Orthorhombic Mo2Sn3Ge from first principles

This crystal was derived from MoSn2 (I4/mcm) by replacing 25% of the Sn by Pb in an ordered pattern, then replacing Pb by Ge.

Method
r2SCAN: meta-GGA DFT (our DFT code), gave the structure
HSE06: hybrid DFT (our DFT code), relaxed for itself
PBEsol: plane-wave DFT (our DFT code), relaxed for itself
PET-OMat-S: machine-learned potential, relaxed for itself

Computing times, on virtual CPUs of a shared AMD EPYC server
Method | k-points | One run
r2SCAN (our DFT code) | 8×8×8 | 1.7 min on 1 CPU
PBEsol (our DFT code) | 8×8×8 | 52 s on 1 CPU
rSCAN (VASP) | 8×8×8 | not given
HSEsol (our DFT code) | 7×7×7 | 55 s on 6 CPUs
HSE06 (our DFT code) | 7×7×7 | 58 s on 6 CPUs
PET-OMat-S | n/a | under 1 s on 1 CPU
PBEsol+DMFT (w2dynamics) | 8×8×8 | not given
One run is the wall time to compute the 6-atom cell from scratch, at fixed geometry with those k-points, plus any analysis of its bands, orbitals and charges, which differs between methods. DMFT's k-points and times are for primitive cells, which can have fewer atoms, and one run covers its bands and all the iterations of its loop.

HSE06 tends to make a metal's bands too wide and its moments too large, so a GGA is often nearer to measurement. The density of states is a broadened average over interpolated bands, and can be 20% or more from the value at the Fermi level itself.

Properties
Property | r2SCAN | HSE06 | PBEsol | PET-OMat-S
Formation energy (eV/atom) | 0.093 | 0.041 | −0.027 | 0.044
Volume per atom (Å³) | 19.76 | 19.46 | 19.35 | 20.05
Bulk modulus (GPa) | n/a | n/a | 136 | 119
Density of states at E_F (states/eV per atom) | 0.38 | 0.24 | 0.44 | n/a
Shear modulus (GPa) | n/a | n/a | 85 | 74
Debye temperature from elasticity (K) | n/a | n/a | 381 | 357
Highest phonon at Γ (cm⁻¹) | 237 | 247 | 244 | 238

It has no band gap in r2SCAN, and the states at the Fermi level are mainly Mo d. It has none in HSEsol or HSE06 either. Dynamical mean-field theory (PBEsol+DMFT in w2dynamics; U = 3.2 eV and J = 0.53 eV on Mo d) describes the paramagnet at 600 K. Such results depend on U and J. The paramagnet is a Fermi liquid. It has a mass enhancement of 1.1 and no large unscreened d moment.

Stability
At 0 K, r2SCAN finds no imaginary vibration at the zone centre. In r2SCAN it is unstable against its elements.

Structure
The crystal is orthorhombic (Fmm2). Its primitive cell in extended XYZ format, in Å:
6
Lattice="-3.2913 3.2913 2.6834 3.2913 -3.2913 2.6834 3.3557 3.3557 -2.6834" pbc="T T T"
Mo 3.333 3.333 1.342
Mo 3.333 3.333 -1.342
Ge 4.377 1.086 0
Sn -0.946 2.346 2.683
Sn 2.295 1.031 2.683
Sn 1.031 2.295 0